Relaxed structures: Fe3Si

A uniaxial stress strained Fe3Si along [110]. Positive strain is tensile. The atoms and the rest of the lattice relaxed, so that the only stress is the imposed one.

Fe3Si (Fm-3m), spin-polarized, relaxed in rMS-RPBEl (VASP):
{"group": "Fm-3m", "cell": {"a": 5.568}, "sites": [["Fe", "4a", 0, 0, 0], ["Fe", "8c", 0.25, 0.25, 0.25], ["Si", "4b", 0, 0, 0.5]]}

Fe3Si (Fm-3m), spin-polarized, relaxed in HSE06 (our DFT code) (doubtful):
{"group": "Fm-3m", "cell": {"a": 5.765}, "sites": [["Fe", "4a", 0, 0, 0], ["Fe", "8c", 0.25, 0.25, 0.25], ["Si", "4b", 0, 0, 0.5]]}

Fe3Si (Fm-3m), -1.2% uniaxial strain along [110], spin-polarized, relaxed in r2SCAN (our DFT code):
{"group": "Immm", "cell": {"a": 3.93, "b": 3.944, "c": 5.738}, "sites": [["Fe", "2a", 0, 0, 0], ["Fe", "4j", 0, 0.5, 0.2498], ["Si", "2c", 0, 0, 0.5]]}

Fe3Si (Fm-3m), -1.2% uniaxial strain along [110], spin-polarized, relaxed in r2SCAN+rVV10 (our DFT code):
{"group": "Immm", "cell": {"a": 3.918, "b": 3.935, "c": 5.715}, "sites": [["Fe", "2a", 0, 0, 0], ["Fe", "4j", 0, 0.5, 0.2498], ["Si", "2c", 0, 0, 0.5]]}

Fe3Si (Fm-3m), -2.4% uniaxial strain along [110], spin-polarized, relaxed in r2SCAN (our DFT code):
{"group": "Immm", "cell": {"a": 3.882, "b": 3.889, "c": 5.927}, "sites": [["Fe", "2a", 0, 0, 0], ["Fe", "4j", 0, 0.5, 0.2499], ["Si", "2c", 0, 0, 0.5]]}

Fe3Si (Fm-3m), -3.6% uniaxial strain along [110], spin-polarized, relaxed in r2SCAN (our DFT code):
{"group": "Immm", "cell": {"a": 3.834, "b": 3.866, "c": 6.045}, "sites": [["Fe", "2a", 0, 0, 0], ["Fe", "4j", 0, 0.5, 0.2497], ["Si", "2c", 0, 0, 0.5]]}

Fe3Si (Fm-3m), -3.6% uniaxial strain along [110], spin-polarized, relaxed in PBEsol (our DFT code):
{"group": "Immm", "cell": {"a": 3.769, "b": 3.889, "c": 5.686}, "sites": [["Fe", "2a", 0, 0, 0], ["Fe", "4j", 0, 0.5, 0.2491], ["Si", "2c", 0, 0, 0.5]]}

Fe3Si (Fm-3m), -3.6% uniaxial strain along [110], spin-polarized, relaxed in rMS-RPBEl (VASP):
{"group": "Immm", "cell": {"a": 3.795, "b": 3.893, "c": 5.815}, "sites": [["Fe", "2a", 0, 0, 0], ["Fe", "4j", 0, 0.5, 0.249], ["Si", "2c", 0, 0, 0.5]]}

Fe3Si (Fm-3m), -3.6% uniaxial strain along [110], spin-polarized, relaxed in r2SCAN+rVV10 (our DFT code):
{"group": "Immm", "cell": {"a": 3.823, "b": 3.864, "c": 6.002}, "sites": [["Fe", "2a", 0, 0, 0], ["Fe", "4j", 0, 0.5, 0.2496], ["Si", "2c", 0, 0, 0.5]]}

Fe3Si (Fm-3m), -3.6% uniaxial strain along [110], spin-polarized, relaxed in HSE06 (our DFT code) (doubtful: the reference from which the result counts may be unsound):
{"group": "Immm", "cell": {"a": 3.93, "b": 4.027, "c": 6.106}, "sites": [["Fe", "2a", 0, 0, 0], ["Fe", "4j", 0, 0.5, 0.2511], ["Si", "2c", 0, 0, 0.5]]}

Fe3Si (Fm-3m), -3.6% uniaxial strain along [110], other dimensions held, spin-polarized, relaxed in r2SCAN (our DFT code):
{"group": "Immm", "cell": {"a": 3.834, "b": 3.978, "c": 5.625}, "sites": [["Fe", "2a", 0, 0, 0], ["Fe", "4j", 0, 0.5, 0.2486], ["Si", "2c", 0, 0, 0.5]]}

Fe3Si (Fm-3m), -3.6% uniaxial strain along [110], other dimensions held, spin-polarized, relaxed in PBEsol (our DFT code):
{"group": "Immm", "cell": {"a": 3.769, "b": 3.909, "c": 5.529}, "sites": [["Fe", "2a", 0, 0, 0], ["Fe", "4j", 0, 0.5, 0.2492], ["Si", "2c", 0, 0, 0.5]]}

Fe3Si (Fm-3m), -3.6% uniaxial strain along [110], other dimensions held, spin-polarized, relaxed in rMS-RPBEl (VASP):
{"group": "Immm", "cell": {"a": 3.795, "b": 3.937, "c": 5.567}, "sites": [["Fe", "2a", 0, 0, 0], ["Fe", "4j", 0, 0.5, 0.2489], ["Si", "2c", 0, 0, 0.5]]}

Fe3Si (Fm-3m), -3.6% uniaxial strain along [110], other dimensions held, spin-polarized, relaxed in r2SCAN+rVV10 (our DFT code):
{"group": "Immm", "cell": {"a": 3.823, "b": 3.966, "c": 5.609}, "sites": [["Fe", "2a", 0, 0, 0], ["Fe", "4j", 0, 0.5, 0.2486], ["Si", "2c", 0, 0, 0.5]]}

Fe3Si (Fm-3m), -3.6% uniaxial strain along [110], other dimensions held, spin-polarized, relaxed in HSE06 (our DFT code) (doubtful):
{"group": "Immm", "cell": {"a": 3.93, "b": 4.077, "c": 5.765}, "sites": [["Fe", "2a", 0, 0, 0], ["Fe", "4j", 0, 0.5, 0.251], ["Si", "2c", 0, 0, 0.5]]}
